Relaxed structures: In2Ga2BAs5

Films of In2Ga2BAs5 with (100) faces were cut to different thicknesses. Each has the bulk's composition, and bare surfaces. Indices refer to the conventional cell of the ordered crystal (I-4m2). The in-plane lattice was held at the bulk's, and all atoms relaxed.

In2Ga2BAs5 (I-4m2), relaxed in r2SCAN+D3(BJ):
{"group": "I-4m2", "cell": {"a": 3.95, "c": 28.969}, "sites": [["As", "2c", 0, 0.5, 0.25], ["As", "4f", 0, 0.5, 0.0374], ["As", "4f", 0, 0.5, 0.6524], ["B", "2a", 0, 0, 0], ["Ga", "4e", 0, 0, 0.2009], ["In", "4e", 0, 0, 0.4048]]}

The (100) surface of In2Ga2BAs5 (I-4m2), 4.0 Å film, relaxed in r2SCAN:
20
Lattice="3.9702 0 0 0 29.083 0 0 0 14.9755" pbc="T T F"
As 0 24.456 5.055
As 0 1.679 5.486
In 1.985 25.846 5.893
As 0 18.982 6.349
B 0 28.994 6.411
In 1.985 2.715 6.726
As 0 7.748 6.82
Ga 0 23.054 6.984
As 1.985 28.141 7.019
Ga 1.985 20.153 7.102
Ga 0 5.612 7.874
Ga 1.985 8.512 7.992
As 0 13.599 7.956
In 0 17.257 8.25
As 1.985 22.29 8.155
As 1.985 4.44 8.626
B 1.985 14.453 8.564
In 0 11.305 9.083
As 1.985 16.22 9.49
As 1.985 9.915 9.921

The (100) surface of In2Ga2BAs5 (I-4m2), 4.0 Å film, relaxed in PBEsol:
20
Lattice="3.9565 0 0 0 28.9601 0 0 0 14.9755" pbc="T T F"
As 0 24.319 5.057
As 0 1.696 5.481
In 1.978 25.714 5.898
As 0 18.911 6.323
B 0 28.874 6.381
In 1.978 2.717 6.742
As 0 7.717 6.763
Ga 0 22.944 7.013
As 1.978 28.033 6.968
Ga 1.978 20.076 7.113
Ga 0 5.596 7.862
Ga 1.978 8.464 7.963
As 0 13.553 8.007
In 0 17.197 8.233
As 1.978 22.197 8.213
B 1.978 14.394 8.594
As 1.978 4.431 8.653
In 0 11.234 9.077
As 1.978 16.176 9.495
As 1.978 9.839 9.919

The (100) surface of In2Ga2BAs5 (I-4m2), 4.0 Å film, relaxed in r2SCAN+D3(BJ):
20
Lattice="3.9504 0 0 0 28.9684 0 0 0 14.9755" pbc="T T F"
As 0 24.357 5.073
As 0 1.672 5.51
In 1.975 25.746 5.923
As 0 18.911 6.307
B 0 28.881 6.451
In 1.975 2.71 6.76
As 0 7.706 6.796
Ga 0 22.961 7.005
Ga 1.975 20.078 7.08
As 1.975 28.03 7.065
Ga 0 5.594 7.896
As 0 13.546 7.91
Ga 1.975 8.477 7.971
In 0 17.195 8.216
As 1.975 22.19 8.18
B 1.975 14.397 8.525
As 1.975 4.427 8.668
In 0 11.262 9.052
As 1.975 16.156 9.466
As 1.975 9.873 9.903

The (100) surface of In2Ga2BAs5 (I-4m2), 5.9 Å film, relaxed in r2SCAN:
30
Lattice="3.9702 0 0 0 29.083 0 0 0 16.9511" pbc="T T F"
As 0 18.929 6.125
As 0 7.287 6.249
As 0 24.491 6.201
As 0 13.638 6.279
As 0 0.943 6.509
In 1.985 2.581 6.82
Ga 1.985 20.129 6.82
In 1.985 26.028 6.767
Ga 1.985 8.533 6.869
B 1.985 14.449 7.001
B 0 0.185 8.476
As 1.985 4.645 8.476
Ga 0 6.149 8.476
As 1.985 10.373 8.476
In 0 12.128 8.476
As 1.985 15.859 8.476
In 0 17.637 8.476
As 1.985 21.938 8.476
Ga 0 23.449 8.476
As 1.985 28.056 8.476
B 1.985 14.449 9.95
In 1.985 2.581 10.131
Ga 1.985 8.533 10.082
Ga 1.985 20.129 10.131
In 1.985 26.028 10.184
As 0 0.943 10.442
As 0 7.287 10.702
As 0 13.638 10.672
As 0 18.929 10.826
As 0 24.491 10.75

The (100) surface of In2Ga2BAs5 (I-4m2), 5.9 Å film, relaxed in PBEsol:
30
Lattice="3.9565 0 0 0 28.9601 0 0 0 16.9511" pbc="T T F"
As 0 18.859 6.107
As 0 7.208 6.236
As 0 24.397 6.191
As 0 13.596 6.293
As 0 0.877 6.511
In 1.978 2.553 6.821
Ga 1.978 20.058 6.838
In 1.978 25.94 6.787
Ga 1.978 8.455 6.898
B 1.978 14.367 7.047
B 0 0.189 8.476
As 1.978 4.6 8.476
Ga 0 6.127 8.476
As 1.978 10.32 8.476
In 0 12.115 8.476
As 1.978 15.801 8.476
In 0 17.653 8.476
As 1.978 21.88 8.476
Ga 0 23.399 8.476
As 1.978 27.978 8.476
B 1.978 14.367 9.904
In 1.978 2.553 10.13
Ga 1.978 8.455 10.053
Ga 1.978 20.058 10.113
In 1.978 25.94 10.164
As 0 0.877 10.44
As 0 7.208 10.715
As 0 13.596 10.659
As 0 18.859 10.844
As 0 24.397 10.76

The (100) surface of In2Ga2BAs5 (I-4m2), 5.9 Å film, relaxed in r2SCAN+D3(BJ):
30
Lattice="3.9504 0 0 0 28.9684 0 0 0 16.9511" pbc="T T F"
As 0 18.849 6.12
As 0 7.255 6.247
As 0 24.381 6.199
As 0 13.588 6.276
As 0 0.934 6.506
In 1.975 2.574 6.821
Ga 1.975 20.051 6.817
In 1.975 25.923 6.763
Ga 1.975 8.504 6.869
B 1.975 14.397 7
B 0 0.179 8.476
As 1.975 4.629 8.476
Ga 0 6.132 8.476
As 1.975 10.335 8.476
In 0 12.092 8.476
As 1.975 15.802 8.476
In 0 17.577 8.476
As 1.975 21.848 8.476
Ga 0 23.356 8.476
As 1.975 27.937 8.476
B 1.975 14.397 9.951
In 1.975 2.574 10.13
Ga 1.975 8.504 10.082
Ga 1.975 20.051 10.134
In 1.975 25.923 10.188
As 0 0.934 10.445
As 0 7.255 10.704
As 0 13.588 10.675
As 0 18.849 10.831
As 0 24.381 10.753

The (100) surface of In2Ga2BAs5 (I-4m2), 7.9 Å film, relaxed in r2SCAN:
40
Lattice="3.9702 0 0 0 29.083 0 0 0 18.9266" pbc="T T F"
As 0 7.46 5.927
As 0 0.849 6.264
As 0 24.308 6.261
As 0 13.892 6.509
As 0 18.848 6.476
In 1.985 2.42 6.671
Ga 1.985 8.593 6.722
In 1.985 25.819 6.863
Ga 1.985 20.018 7.24
B 1.985 14.569 7.373
As 1.985 4.623 8.021
Ga 0 6.07 7.966
B 0 0.038 8.191
As 1.985 27.976 8.306
As 1.985 10.301 8.422
In 0 11.993 8.365
Ga 0 23.313 8.505
In 0 17.521 8.765
As 1.985 21.873 8.801
As 1.985 15.803 9
As 0 1.261 9.927
As 0 7.331 10.126
In 1.985 2.98 10.162
Ga 1.985 8.771 10.422
As 0 24.843 10.505
As 0 13.434 10.621
In 1.985 26.534 10.562
B 1.985 14.58 10.736
As 0 19.165 10.905
Ga 1.985 20.612 10.961
B 0 0.028 11.554
Ga 0 5.477 11.687
In 0 11.278 12.064
Ga 0 23.135 12.205
In 0 16.961 12.256
As 1.985 28.433 12.417
As 1.985 4.307 12.451
As 1.985 9.767 12.666
As 1.985 15.39 12.663
As 1.985 22.002 12.999

The (100) surface of In2Ga2BAs5 (I-4m2), 7.9 Å film, relaxed in PBEsol:
40
Lattice="3.9565 0 0 0 28.9601 0 0 0 18.9266" pbc="T T F"
As 0 7.555 5.896
As 0 0.867 6.104
As 0 24.116 6.208
In 1.978 2.433 6.568
As 0 18.632 6.608
As 0 13.867 6.678
Ga 1.978 8.652 6.76
In 1.978 25.638 6.801
Ga 1.978 19.829 7.354
B 1.978 14.516 7.548
As 1.978 4.651 7.888
Ga 0 6.103 7.889
B 0 0.029 8.009
As 1.978 27.87 8.114
As 1.978 10.296 8.523
In 0 11.986 8.541
Ga 0 23.178 8.476
As 1.978 21.75 8.834
In 0 17.435 8.958
As 1.978 15.717 9.192
As 0 1.237 9.734
In 1.978 2.955 9.968
As 0 7.27 10.093
As 0 24.776 10.403
In 1.978 26.466 10.385
Ga 1.978 8.698 10.451
As 0 13.39 10.813
B 1.978 14.509 10.918
As 0 19.131 11.039
Ga 1.978 20.583 11.038
B 0 0.036 11.379
Ga 0 5.349 11.573
In 0 11.158 12.126
Ga 0 23.133 12.167
As 1.978 28.347 12.248
As 1.978 4.152 12.318
In 0 16.913 12.358
As 1.978 9.636 12.718
As 1.978 15.348 12.823
As 1.978 22.035 13.03

The (100) surface of In2Ga2BAs5 (I-4m2), 7.9 Å film, relaxed in r2SCAN+D3(BJ):
40
Lattice="3.9504 0 0 0 28.9684 0 0 0 18.9266" pbc="T T F"
As 0 7.43 5.923
As 0 0.835 6.26
As 0 24.2 6.26
As 0 13.847 6.507
As 0 18.77 6.476
In 1.975 2.41 6.671
Ga 1.975 8.562 6.724
In 1.975 25.714 6.867
Ga 1.975 19.94 7.245
B 1.975 14.52 7.375
As 1.975 4.605 8.023
Ga 0 6.05 7.963
B 0 0.034 8.19
As 1.975 27.861 8.312
As 1.975 10.261 8.425
In 0 11.952 8.36
Ga 0 23.222 8.506
In 0 17.459 8.767
As 1.975 21.786 8.809
As 1.975 15.742 9.006
As 0 1.258 9.92
As 0 7.302 10.118
In 1.975 2.974 10.16
Ga 1.975 8.738 10.421
As 0 24.745 10.501
As 0 13.377 10.614
In 1.975 26.436 10.567
B 1.975 14.518 10.737
As 0 19.09 10.904
Ga 1.975 20.535 10.964
B 0 0.035 11.552
Ga 0 5.456 11.682
In 0 11.23 12.06
Ga 0 23.046 12.203
In 0 16.894 12.256
As 1.975 28.332 12.419
As 1.975 4.286 12.451
As 1.975 9.715 12.667
As 1.975 15.319 12.667
As 1.975 21.914 13.004
